Crystal record: CrCo2Sn (Fm-3m)

This crystal was derived from CrRh2Sn (Fm-3m) by replacing Rh by Co.

Our DFT code relaxed the cell in PBEsol, with our DFT code's soft PAW datasets, plane waves to 420 eV, Gaussian smearing of 0.1 eV. That geometry also served for the hybrid HSE06 (our DFT code) and HLE17 (VASP). A copy was also relaxed with the machine-learned potential MACE-MPA-0.

Computing times, on virtual CPUs of a shared AMD EPYC server
Method | k-points | One run
PBEsol (our DFT code) | 10×10×10 | 16 s on 1 CPU
HLE17 (VASP) | 10×10×10 | not given
r2SCAN (VASP) | 10×10×10 | not given
HSE06 (our DFT code) | 8×8×8 | 64 s on 6 CPUs
RPA@PBEsol (VASP) | n/a | not given
MACE-MPA-0 | n/a | under 1 s on 1 CPU
PBEsol+DMFT (w2dynamics) | 18×18×18 | not given
One run is the wall time to compute the 4-atom cell from scratch, at fixed geometry with those k-points, plus any analysis of its bands, orbitals and charges, which differs between methods. The RPA's time for a cell covers about twenty starts of its program, on the primitive cell and several k-meshes, which count as one run. DMFT's k-points and times are for primitive cells, which can have fewer atoms, and one run covers its bands and all the iterations of its loop.

HSE06 tends to make a metal's bands too wide and its moments too large, so a GGA is often nearer to measurement. HLE17 is the meta-GGA TPSS with its exchange raised by a quarter and its correlation halved, for band gaps. The density of states is a broadened average over interpolated bands, and can be 20% or more from the value at the Fermi level itself. Bulk CrCo2Sn was computed with parallel spins. At its relaxed geometry under PBEsol, one antiparallel start ends about 90 meV per magnetic atom higher, and no other order was tried.

The crystal is cubic (Fm-3m). Its primitive cell in JSON:
{"lattice_angstrom": [[0.0, 2.9516, 2.9516], [2.9516, 0.0, 2.9516], [2.9516, 2.9516, 0.0]], "species": ["Cr", "Co", "Co", "Sn"], "fractional": [[0.0, 0.0, 0.0], [0.25, 0.25, 0.25], [0.75, 0.75, 0.75], [0.5, 0.5, 0.5]]}

Property | PBEsol | HSE06 | MACE-MPA-0 | HLE17
Formation energy (eV/atom) | 0.032 | n/a | 0.051 | n/a
Spin moment per atom (μB) | 1.00 | 1.14 | n/a | 1.17
Volume per atom (Å³) | 12.86 | n/a | 13.34 | n/a
Bulk modulus (GPa) | 200 | n/a | 156 | n/a
Density of states at E_F (states/eV per atom) | 0.64 | 0.50 | n/a | 0.68
Shear modulus (GPa) | 82 | n/a | 56 | n/a

It has no band gap in PBEsol, and the states at the Fermi level are mainly Cr d and Co d. It has none in HSE06 either. Dynamical mean-field theory (PBEsol+DMFT in w2dynamics; U = 7.3 eV and J = 0.88 eV on Co d; U = 4.5 eV and J = 0.7 eV on Cr d) describes the paramagnet at 600 K. Such results depend on U and J. The paramagnet is a bad metal, in which d electrons of Cr scatter too strongly to form quasiparticles, so it has no mass enhancement. It has unscreened d moments of up to 3.3 μB.

At 0 K, PBEsol finds no imaginary vibration at the zone centre. In PBEsol it is unstable against its elements. The RPA's numerical error is about 5 meV per atom in a crystal with a clear gap and 15 in one without (40 in a magnetic metal), or at times three times that, so it doesn't resolve smaller differences. Its formation energies count from magnetic elements whose own energies can be 0.1 to 0.2 eV per atom off. In RPA@PBEsol (VASP), at the PBEsol geometry and so with some strain energy, this crystal's formation energy from the elements is 0.030 eV/atom.